Relaxed structures: Pt12GaSn3

One point defect at a time was put into Pt12GaSn3: Sn vacancy (site 2 of 2); Ga-on-Pt antisite (site 3 of 5); Pt vacancy (site 5 of 5). The perfect cell has 32 atoms. Its lattice was held, and the atoms relaxed.

Pt12GaSn3 (P4/mmm), relaxed in r2SCAN:
{"group": "P4/mmm", "cell": {"a": 4.001, "c": 15.958}, "sites": [["Ga", "1c", 0.5, 0.5, 0], ["Pt", "1a", 0, 0, 0], ["Pt", "1b", 0, 0, 0.5], ["Pt", "2g", 0, 0, 0.2468], ["Pt", "4i", 0, 0.5, 0.1187], ["Pt", "4i", 0, 0.5, 0.373], ["Sn", "1d", 0.5, 0.5, 0.5], ["Sn", "2h", 0.5, 0.5, 0.2443]]}

Pt12GaSn3 (P4/mmm), relaxed in PBEsol:
{"group": "P4/mmm", "cell": {"a": 3.981, "c": 15.887}, "sites": [["Ga", "1c", 0.5, 0.5, 0], ["Pt", "1a", 0, 0, 0], ["Pt", "1b", 0, 0, 0.5], ["Pt", "2g", 0, 0, 0.2468], ["Pt", "4i", 0, 0.5, 0.1187], ["Pt", "4i", 0, 0.5, 0.3731], ["Sn", "1d", 0.5, 0.5, 0.5], ["Sn", "2h", 0.5, 0.5, 0.2444]]}

A neutral Sn vacancy (site 2 of 2) in Pt12GaSn3 (P4/mmm), 32-atom cell, relaxed in r2SCAN:
{"group": "I4mm", "cell": {"a": 5.658, "c": 31.916}, "sites": [["Ga", "2a", 0, 0, 0.0031], ["Ga", "2a", 0, 0, 0.5037], ["Pt", "4b", 0, 0.5, 0.0015], ["Pt", "4b", 0, 0.5, 0.1229], ["Pt", "4b", 0, 0.5, 0.249], ["Pt", "4b", 0, 0.5, 0.3767], ["Pt", "8c", 0.2466, 0.2466, 0.0617], ["Pt", "8c", 0.2467, 0.2467, 0.1838], ["Pt", "8c", 0.2492, 0.2492, 0.8126], ["Pt", "8c", 0.2494, 0.2494, 0.4418], ["Sn", "2a", 0, 0, 0.2473], ["Sn", "2a", 0, 0, 0.3774], ["Sn", "2a", 0, 0, 0.6222], ["Sn", "2a", 0, 0, 0.7461], ["Sn", "2a", 0, 0, 0.8782]]}

A neutral Sn vacancy (site 2 of 2) in Pt12GaSn3 (P4/mmm), 32-atom cell, relaxed in PBEsol:
{"group": "I4mm", "cell": {"a": 5.631, "c": 31.774}, "sites": [["Ga", "2a", 0, 0, 0.0028], ["Ga", "2a", 0, 0, 0.5042], ["Pt", "4b", 0, 0.5, 0.0016], ["Pt", "4b", 0, 0.5, 0.1229], ["Pt", "4b", 0, 0.5, 0.2489], ["Pt", "4b", 0, 0.5, 0.3767], ["Pt", "8c", 0.2459, 0.2459, 0.0619], ["Pt", "8c", 0.246, 0.246, 0.1836], ["Pt", "8c", 0.2489, 0.2489, 0.8126], ["Pt", "8c", 0.2492, 0.2492, 0.4418], ["Sn", "2a", 0, 0, 0.2475], ["Sn", "2a", 0, 0, 0.3772], ["Sn", "2a", 0, 0, 0.6223], ["Sn", "2a", 0, 0, 0.7457], ["Sn", "2a", 0, 0, 0.8783]]}

A neutral Ga-on-Pt antisite (site 3 of 5) in Pt12GaSn3 (P4/mmm), 32-atom cell, relaxed in r2SCAN:
{"group": "I4mm", "cell": {"a": 5.658, "c": 31.916}, "sites": [["Ga", "2a", 0, 0, 0.1221], ["Ga", "4b", 0, 0.5, 0.4987], ["Pt", "2a", 0, 0, 0.002], ["Pt", "2a", 0, 0, 0.2482], ["Pt", "2a", 0, 0, 0.3765], ["Pt", "2a", 0, 0, 0.5014], ["Pt", "2a", 0, 0, 0.6239], ["Pt", "2a", 0, 0, 0.7488], ["Pt", "2a", 0, 0, 0.8762], ["Pt", "8c", 0.2475, 0.2475, 0.184], ["Pt", "8c", 0.2486, 0.2486, 0.0624], ["Pt", "8c", 0.2495, 0.2495, 0.9411], ["Pt", "8c", 0.2495, 0.2495, 0.3128], ["Sn", "4b", 0, 0.5, 0.1224], ["Sn", "4b", 0, 0.5, 0.2506], ["Sn", "4b", 0, 0.5, 0.3782]]}

A neutral Ga-on-Pt antisite (site 3 of 5) in Pt12GaSn3 (P4/mmm), 32-atom cell, relaxed in PBEsol:
{"group": "I4mm", "cell": {"a": 5.631, "c": 31.774}, "sites": [["Ga", "2a", 0, 0, 0.122], ["Ga", "4b", 0, 0.5, 0.499], ["Pt", "2a", 0, 0, 0.0018], ["Pt", "2a", 0, 0, 0.2483], ["Pt", "2a", 0, 0, 0.3766], ["Pt", "2a", 0, 0, 0.5011], ["Pt", "2a", 0, 0, 0.6238], ["Pt", "2a", 0, 0, 0.7491], ["Pt", "2a", 0, 0, 0.8762], ["Pt", "8c", 0.248, 0.248, 0.1842], ["Pt", "8c", 0.249, 0.249, 0.0621], ["Pt", "8c", 0.2494, 0.2494, 0.941], ["Pt", "8c", 0.2494, 0.2494, 0.3129], ["Sn", "4b", 0, 0.5, 0.1224], ["Sn", "4b", 0, 0.5, 0.2505], ["Sn", "4b", 0, 0.5, 0.378]]}

A neutral Pt vacancy (site 5 of 5) in Pt12GaSn3 (P4/mmm), 32-atom cell, relaxed in r2SCAN:
31
Lattice="-4.0006 4.0006 0 -4.0006 -4.0006 0 4.0006 0 15.9579" pbc="T T T"
Pt -4.001 -3.852 0.013
Ga -5.983 -2 0.017
Ga -2.018 -2 0.017
Pt -4.001 -0.148 0.013
Pt -4.001 2 1.759
Pt -6.001 0 1.929
Pt -2 0 1.929
Pt -4.001 -2 2.041
Sn -2.064 -2 3.984
Pt 0 -0.067 3.958
Pt -4.001 0.067 3.958
Sn -1.936 2 3.984
Pt -6.001 0 5.947
Pt -2 0 5.947
Pt -4.001 2 5.98
Sn -2.068 -2 7.898
Sn -1.932 2 7.898
Pt -4.001 0.008 7.954
Pt 0 -0.008 7.954
Pt 0 2 9.932
Pt -2 0 9.964
Pt 2 0 9.964
Pt 0 -2 10.052
Sn -1.995 -2 12.038
Pt -4.001 -0.092 12.01
Pt 0 0.092 12.01
Sn -2.005 2 12.038
Pt 0 -2 13.935
Pt -2 0 14.068
Pt 2 0 14.068
Pt 0 2 14.199

A neutral Pt vacancy (site 5 of 5) in Pt12GaSn3 (P4/mmm), 32-atom cell, relaxed in PBEsol:
31
Lattice="-3.9814 3.9814 0 -3.9814 -3.9814 0 3.9814 0 15.8869" pbc="T T T"
Pt -3.981 -3.866 0.012
Ga -5.962 -1.991 0.018
Ga -2.001 -1.991 0.018
Pt -3.981 -0.116 0.012
Pt -3.981 1.991 1.784
Pt -5.972 0 1.921
Pt -1.991 0 1.921
Pt -3.981 -1.991 2.004
Pt 0 -0.067 3.936
Pt -3.981 0.067 3.936
Sn -2.068 -1.991 3.972
Sn -1.913 1.991 3.972
Pt -5.972 0 5.922
Pt -1.991 0 5.922
Pt -3.981 1.991 5.947
Sn -2.07 -1.991 7.859
Pt -3.981 0.021 7.924
Pt 0 -0.021 7.924
Sn -1.911 1.991 7.859
Pt -1.991 0 9.92
Pt 1.991 0 9.92
Pt 0 1.991 9.897
Pt 0 -1.991 9.997
Sn -1.984 -1.991 11.984
Pt -3.981 -0.074 11.956
Pt 0 0.074 11.956
Sn -1.998 1.991 11.984
Pt 0 -1.991 13.902
Pt -1.991 0 14.003
Pt 1.991 0 14.003
Pt 0 1.991 14.104
